Relaxed structures: CGeSi14

In CGeSi14, one Si atom in 28 (site 4 of 5) was replaced by P or As. All runs used one cell of 32 atoms, in which the atoms and the lattice relaxed.

P substituting for Si (site 4 of 5) in CGeSi14 (P-42m), 1 in 28, relaxed in PBE:
32
Lattice="-5.3487 5.3487 0 -5.3956 -5.3956 0.0039 5.3683 0.0196 10.521" pbc="T T T"
Si -8.051 -2.702 0.038
Ge -5.385 -0.036 0.025
Si -3.97 -1.431 1.419
Si -6.78 1.379 1.419
Si -1.376 1.366 1.43
Si -3.983 3.973 1.43
Si -5.372 -2.721 2.798
Si -8.069 -0.023 2.798
Si -2.687 -0.026 2.788
Si -5.375 2.662 2.788
Si -4.203 1.145 4.148
P -4.2 -4.2 4.168
Si -6.554 -1.205 4.18
Si -1.165 -1.165 4.155
Si -2.69 -2.69 5.207
C 0.018 0.018 5.232
C -5.378 -0.029 5.266
Si -2.682 2.667 5.266
Si -1.217 -4.21 6.361
Si -4.21 -1.217 6.361
Si 1.173 -1.158 6.379
Si -1.158 1.173 6.379
Si -0.039 -2.676 7.71
Si -2.676 -0.039 7.71
Si 2.678 0.023 7.749
Si 0.023 2.678 7.749
Si -1.403 -1.403 9.122
Si -3.986 1.363 9.07
Si -1.38 3.969 9.106
Si 1.401 1.401 9.158
Ge -5.375 -0.027 10.505
Si -2.69 2.659 10.488

As substituting for Si (site 4 of 5) in CGeSi14 (P-42m), 1 in 28, relaxed in PBE:
32
Lattice="-5.3614 5.3614 0 -5.4123 -5.4123 0.0206 5.3662 0.0049 10.5778" pbc="T T T"
Si -8.082 -2.721 0.035
Si -3.98 -1.397 1.403
Si -6.759 1.381 1.403
Si -1.396 1.372 1.43
Si -3.989 3.965 1.43
Si -5.419 -2.662 2.757
Si -8.024 -0.058 2.757
Si -2.701 -0.018 2.81
Si -5.379 2.66 2.81
As -4.177 -4.177 4.184
Si -6.577 -1.215 4.216
Si -1.189 -1.189 4.174
Si -4.219 1.142 4.181
Si -2.65 -2.65 5.321
C -5.395 -0.034 5.306
Si -2.699 2.662 5.299
C -0.098 -0.098 5.351
Si -1.212 -4.236 6.429
Si -4.236 -1.212 6.429
Si 1.138 -1.212 6.442
Si -1.212 1.138 6.442
Si -0.04 -2.725 7.809
Si -2.725 -0.04 7.809
Si 2.669 0 7.77
Si 0 2.669 7.77
Si -1.401 3.961 9.146
Si -1.424 -1.424 9.185
Si -4.02 1.342 9.191
Si 1.401 1.401 9.164
Ge -0.009 -0.009 10.56
Ge 5.354 -0.008 10.576
Si -2.701 2.66 10.563
